Computed properties of Ca6Pd2SbAu3 (Immm)

This crystal was modelled from Ca2PdAu (Fm-3m) by replacing 33.3% of the Pd by Sb in an ordered pattern.

The geometry is from r2SCAN (our DFT code, 500 eV cutoff) under symmetry constraints. Values from the hybrid HSE06 (our DFT code) and PBEsol (our DFT code) follow a separate relaxation.

Computing times, on virtual CPUs of a shared AMD EPYC server
Method | k-points | One run
r2SCAN (our DFT code) | 6×6×6 | 2.3 min on 1 CPU
PBEsol (our DFT code) | 6×6×6 | 74 s on 1 CPU
OFR2 (VASP) | 6×6×6 | not given
r2SCAN+D3(BJ) (our DFT code) | 6×6×6 | 78 s on 1 CPU
HSE06 (our DFT code) | 6×6×6 | 63 s on 12 CPUs
One run is the wall time to compute the 12-atom cell from scratch, at fixed geometry with those k-points, plus any analysis of its bands, orbitals and charges, which differs between methods.

HSE06 tends to make a metal's bands too wide and its moments too large, so a GGA is often nearer to measurement. The density of states is a broadened average over interpolated bands, and can be 20% or more from the value at the Fermi level itself.

The crystal is orthorhombic (Immm). Its primitive cell in fractional coordinates:
a, b, c = 5.053, 7.34, 8.885 Å; α, β, γ = 114.4°, 106.52°, 90°
Ca 0.5 0.2607 0
Ca 0.8309 0.5766 0.6617
Ca 0.1691 0.9148 0.3382
Ca 0.5 0.7393 0
Ca 0.8309 0.0852 0.6617
Ca 0.1691 0.4234 0.3382
Sb 0 0 0
Pd 0.335 0.335 0.6699
Pd 0.665 0.665 0.3301
Au 0 0.5 0
Au 0.3266 0.8266 0.6532
Au 0.6734 0.1734 0.3468

Formation energy (eV/atom): r2SCAN gives −0.820, HSE06 gives −0.790, PBEsol gives −0.744
Volume per atom (Å³): r2SCAN gives 23.76, HSE06 gives 24.37, PBEsol gives 22.93
Bulk modulus (GPa): HSE06 gives 48, PBEsol gives 56
Density of states within 0.4 eV of E_F (states/eV per atom): r2SCAN gives 0.41, HSE06 gives 0.35, PBEsol gives 0.42
Shear modulus (GPa): HSE06 gives 20, PBEsol gives 24
Debye temperature from elasticity (K): HSE06 gives 202, PBEsol gives 215

It has no band gap in r2SCAN. It has none in HSE06 either.

At 0 K, r2SCAN finds no imaginary vibration at the zone centre. Its r2SCAN energy of mixing from Ca2PdAu and Ca2SbAu in the Fm-3m structure is +23 meV/atom.